Relaxed structures: WMoSSe3

Sheets with different numbers of (001) layers were taken from layered WMoSSe3, stacked as in the bulk. Indices refer to the conventional cell of the ordered crystal (Pmc21). Each sheet stands free in vacuum, and its atoms and in-plane lattice relaxed.

WMoSSe3 (Pmc21), relaxed in rVV10 (our DFT code):
{"group": "Pmc2_1", "cell": {"a": 3.321, "b": 5.746, "c": 13.024}, "sites": [["Mo", "2a", 0, 0.3279, 0.2521], ["S", "2b", 0.5, 0.1654, 0.3701], ["Se", "2a", 0, 0.334, 0.6225], ["Se", "2a", 0, 0.3349, 0.883], ["Se", "2b", 0.5, 0.1656, 0.1196], ["W", "2b", 0.5, 0.1629, 0.7527]]}

WMoSSe3 (Pmc21), relaxed in r2SCAN+D3(BJ) (our DFT code):
{"group": "Pmc2_1", "cell": {"a": 3.268, "b": 5.655, "c": 12.921}, "sites": [["Mo", "2a", 0, 0.3284, 0.252], ["S", "2b", 0.5, 0.1656, 0.3693], ["Se", "2a", 0, 0.3337, 0.6238], ["Se", "2a", 0, 0.3344, 0.8814], ["Se", "2b", 0.5, 0.1658, 0.121], ["W", "2b", 0.5, 0.1629, 0.7525]]}

A sheet of WMoSSe3 (Pmc21), 1 layer, relaxed in HSE06+D3 (VASP):
6
Lattice="3.2372 0 0 0 5.6003 0 0 0 16.4302" pbc="T T F"
Se 1.619 4.668 6.534
Se 0 1.875 6.569
W 1.619 0.916 8.231
Mo 0 3.761 8.223
S 1.619 4.672 9.732
Se 0 1.876 9.902

A sheet of WMoSSe3 (Pmc21), 1 layer, relaxed in rVV10 (our DFT code):
6
Lattice="3.3177 0 0 0 5.7399 0 0 0 16.4302" pbc="T T F"
Se 0 1.92 6.541
Se 1.659 4.786 6.498
W 1.659 0.936 8.233
Mo 0 3.857 8.225
S 1.659 4.791 9.758
Se 0 1.922 9.936

A sheet of WMoSSe3 (Pmc21), 1 layer, relaxed in r2SCAN+D3(BJ) (our DFT code):
6
Lattice="3.2714 0 0 0 5.6604 0 0 0 16.4302" pbc="T T F"
Se 1.636 4.721 6.53
Se 0 1.893 6.57
W 1.636 0.924 8.231
Mo 0 3.803 8.223
S 1.636 4.725 9.736
Se 0 1.894 9.902

A sheet of WMoSSe3 (Pmc21), 2 layers, relaxed in HSE06+D3 (VASP):
12
Lattice="3.2356 0 0 0 5.5976 0 0 0 22.9423" pbc="T T F"
Se 1.618 4.665 6.523
Se 0 1.874 6.557
W 1.618 0.914 8.219
Mo 0 3.759 8.212
S 1.618 4.669 9.722
Se 0 1.875 9.886
Se 1.618 0.93 13.06
Se 0 3.727 13.092
Mo 0 1.84 14.746
W 1.618 4.682 14.756
S 1.618 0.929 16.256
Se 0 3.722 16.426

A sheet of WMoSSe3 (Pmc21), 2 layers, relaxed in rVV10 (our DFT code):
12
Lattice="3.3191 0 0 0 5.7423 0 0 0 22.9423" pbc="T T F"
Se 0 1.921 6.534
Se 1.66 4.787 6.491
W 1.66 0.934 8.225
Mo 0 3.86 8.218
S 1.66 4.793 9.756
Se 0 1.922 9.924
Se 1.66 0.951 13.019
Se 0 3.826 13.058
Mo 0 1.885 14.743
W 1.66 4.806 14.755
S 1.66 0.951 16.276
Se 0 3.819 16.456

A sheet of WMoSSe3 (Pmc21), 2 layers, relaxed in r2SCAN+D3(BJ) (our DFT code):
12
Lattice="3.2699 0 0 0 5.658 0 0 0 22.9423" pbc="T T F"
Se 1.635 4.717 6.547
Se 0 1.892 6.587
W 1.635 0.922 8.247
Mo 0 3.801 8.24
S 1.635 4.723 9.756
Se 0 1.892 9.913
Se 1.635 0.937 13.027
Se 0 3.77 13.064
Mo 0 1.859 14.717
W 1.635 4.734 14.728
S 1.635 0.937 16.231
Se 0 3.765 16.398

A sheet of WMoSSe3 (Pmc21), 3 layers, relaxed in HSE06+D3 (VASP):
18
Lattice="3.2352 0 0 0 5.5971 0 0 0 29.4544" pbc="T T F"
Se 0 1.874 6.544
Se 1.618 4.665 6.51
W 1.618 0.915 8.206
Mo 0 3.759 8.199
S 1.618 4.669 9.71
Se 0 1.875 9.874
Se 1.618 0.93 13.049
Se 0 3.726 13.081
Mo 0 1.839 14.735
W 1.618 4.682 14.744
S 1.618 0.929 16.246
Se 0 3.721 16.41
Se 0 1.871 19.617
Se 1.618 4.668 19.584
W 1.618 0.916 21.28
Mo 0 3.758 21.27
S 1.618 4.668 22.78
Se 0 1.876 22.951

A sheet of WMoSSe3 (Pmc21), 3 layers, relaxed in rVV10 (our DFT code):
18
Lattice="3.3196 0 0 0 5.7433 0 0 0 29.4544" pbc="T T F"
Se 0 1.922 6.531
Se 1.66 4.788 6.489
W 1.66 0.935 8.222
Mo 0 3.861 8.216
S 1.66 4.794 9.753
Se 0 1.923 9.921
Se 1.66 0.951 13.012
Se 0 3.825 13.05
Mo 0 1.883 14.736
W 1.66 4.807 14.746
S 1.66 0.95 16.274
Se 0 3.819 16.444
Se 1.66 4.793 19.533
Se 0 1.918 19.573
W 1.66 0.938 21.269
Mo 0 3.859 21.258
S 1.66 4.793 22.791
Se 0 1.924 22.97

A sheet of WMoSSe3 (Pmc21), 3 layers, relaxed in r2SCAN+D3(BJ) (our DFT code):
18
Lattice="3.2691 0 0 0 5.6567 0 0 0 29.4544" pbc="T T F"
Se 0 1.891 6.609
Se 1.635 4.716 6.569
W 1.635 0.922 8.269
Mo 0 3.8 8.263
S 1.635 4.721 9.78
Se 0 1.892 9.937
Se 1.635 0.938 13.044
Se 0 3.769 13.081
Mo 0 1.858 14.734
W 1.635 4.735 14.743
S 1.635 0.937 16.251
Se 0 3.765 16.409
Se 1.635 4.72 19.516
Se 0 1.888 19.553
W 1.635 0.924 21.217
Mo 0 3.799 21.207
S 1.635 4.72 22.72
Se 0 1.893 22.887
